Relaxed structures: MgAg2SiSSe3

In MgAg2SiSSe3, one Ag atom in 8 was replaced by Cd, Au or Hg. All runs used one cell of 32 atoms, in which the atoms and the lattice relaxed.

MgAg2SiSSe3 (Cm), relaxed in r2SCAN:
{"group": "Cm", "cell": {"a": 7.999, "b": 8.097, "c": 7.182, "beta": 123.54}, "sites": [["Ag", "4b", 0.4985, 0.2673, 0.9995], ["Mg", "2a", 0.4883, 0, 0.4816], ["S", "2a", 0.1151, 0, 0.278], ["Se", "2a", 0.1557, 0.5, 0.2544], ["Se", "4b", 0.1068, 0.2273, 0.7116], ["Si", "2a", 0.499, 0.5, 0.4853]]}

Cd substituting for Ag in MgAg2SiSSe3 (Cm), 1 in 8, relaxed in r2SCAN:
32
Lattice="-0.0094 8.178 0.001 -7.9851 -4.0789 5.98 8.079 -4.0977 5.9963" pbc="T T T"
Se 0.227 4.09 1.509
S -0.207 0.019 1.664
Si -1.967 -0.016 2.905
Mg 1.943 0.013 2.909
Mg -2 4.129 2.885
Si 2.064 4.11 2.899
Se 2.062 -2.213 4.247
Se 2.096 2.241 4.239
Se -1.954 -1.86 4.275
Se -1.911 1.892 4.275
Cd -3.989 1.982 5.929
Ag 0.066 -2.19 5.987
Ag 8.043 -2.185 5.995
Ag -3.981 -1.913 5.968
Ag 4.053 -1.918 5.995
Ag 4.061 1.907 6.036
Ag 0.134 2.167 6.006
Ag 7.981 2.179 6.027
Se -3.775 -4.067 7.518
Se 4.262 -4.084 7.53
Se 0.292 -0.018 7.503
S -0.127 -4.096 7.635
S -4.124 0.02 7.609
S 3.908 -0.021 7.663
Si -1.866 -4.111 8.903
Mg 2.028 -4.142 8.881
Mg -1.931 -0.015 8.875
Si 2.138 0.008 8.889
Se -1.927 -5.977 10.236
Se -1.949 -2.231 10.23
Se 2.089 -6.33 10.266
Se 2.034 -1.901 10.26

Cd substituting for Ag in MgAg2SiSSe3 (Cm), 1 in 8, relaxed in PBEsol:
32
Lattice="-0.0109 8.1974 0.0002 -8.0116 -4.0877 5.8041 8.1045 -4.1094 5.8163" pbc="T T T"
Ag -0.066 6.276 0.049
Se 0.234 4.089 1.426
S -0.208 0.018 1.568
Si -1.975 -0.016 2.812
Mg 1.933 0.013 2.828
Mg -2.009 4.146 2.77
Si 2.071 4.114 2.823
Se 2.066 -2.217 4.163
Se -1.961 -1.868 4.178
Se -1.911 1.905 4.161
Se 2.091 2.239 4.164
Ag 0.056 -2.181 5.814
Ag 8.074 -2.189 5.813
Ag -3.987 -1.915 5.8
Ag 4.064 -1.93 5.821
Cd -4 1.995 5.757
Ag 0.101 2.165 5.841
Ag 4.072 1.918 5.855
Se 0.29 -0.016 7.246
Se -3.795 -4.059 7.285
Se 4.275 -4.096 7.261
S -0.138 -4.1 7.362
S -4.134 0.012 7.36
S 3.917 -0.019 7.383
Mg 2.028 -4.163 8.59
Si -1.873 -4.118 8.647
Mg -1.936 -0.022 8.613
Si 2.148 0.008 8.619
Se 2.102 -6.345 9.995
Se -1.935 -5.995 9.971
Se -1.942 -2.237 9.978
Se 2.032 -1.912 9.967

Cd substituting for Ag in MgAg2SiSSe3 (Cm), 1 in 8, relaxed in HSE06:
32
Lattice="-0.0098 8.1917 -0.004 -8.0142 -4.0891 5.9999 8.1108 -4.1085 6.0191" pbc="T T T"
Se 0.231 4.094 1.543
S -0.219 0.02 1.672
Si -1.974 -0.012 2.913
Mg 1.942 0.007 2.908
Mg -2.027 4.141 2.887
Si 2.072 4.111 2.914
Se 2.096 2.245 4.246
Se 2.073 -2.227 4.256
Se -1.962 -1.849 4.281
Se -1.938 1.885 4.277
Ag 0.068 -2.169 6.003
Ag 8.088 -2.172 6.009
Ag -3.993 -1.948 5.987
Ag 4.081 -1.947 6.009
Ag 4.085 1.933 6.037
Cd -4.01 1.968 5.958
Ag 0.112 2.146 6.014
Ag 8.042 2.155 6.04
Se 0.292 -0.017 7.546
Se -3.777 -4.093 7.559
Se 4.285 -4.094 7.581
S -4.151 0.006 7.649
S -0.131 -4.105 7.659
S 3.913 -0.018 7.68
Si -1.865 -4.121 8.93
Mg 2.026 -4.148 8.918
Mg -1.943 -0.02 8.91
Si 2.15 0.008 8.915
Se 2.107 -6.342 10.293
Se -1.923 -5.984 10.262
Se -1.941 -2.246 10.258
Se 2.062 -1.899 10.286
